Relaxed structures: CdTe

In CdTe, a fraction x of the Te atoms was replaced by Se. Every composition used one cell of 8 atoms with 4 of these sites, and the atoms and the lattice relaxed.

CdTe (F-43m), relaxed in BLYP+D3(BJ)+SOC:
{"group": "F-43m", "cell": {"a": 6.512}, "sites": [["Cd", "4a", 0, 0, 0], ["Te", "4c", 0.25, 0.25, 0.25]]}

Cd4Te3Se (P-43m), relaxed in BLYP+D3(BJ)+SOC:
{"group": "P-43m", "cell": {"a": 6.413}, "sites": [["Cd", "4e", 0.241, 0.241, 0.759], ["Se", "1a", 0, 0, 0], ["Te", "3c", 0, 0.5, 0.5]]}

Cd2TeSe (P-4m2), relaxed in BLYP+D3(BJ)+SOC:
{"group": "P-4m2", "cell": {"a": 4.472, "c": 6.29}, "sites": [["Cd", "2g", 0, 0.5, 0.2321], ["Se", "1a", 0, 0, 0], ["Te", "1c", 0.5, 0.5, 0.5]]}

Cd4TeSe3 (P-43m), relaxed in BLYP+D3(BJ)+SOC:
{"group": "P-43m", "cell": {"a": 6.213}, "sites": [["Cd", "4e", 0.2413, 0.2413, 0.2413], ["Se", "3d", 0, 0, 0.5], ["Te", "1b", 0.5, 0.5, 0.5]]}

CdSe (F-43m), relaxed in BLYP+D3(BJ)+SOC:
{"group": "F-43m", "cell": {"a": 6.113}, "sites": [["Cd", "4a", 0, 0, 0], ["Se", "4c", 0.25, 0.25, 0.25]]}
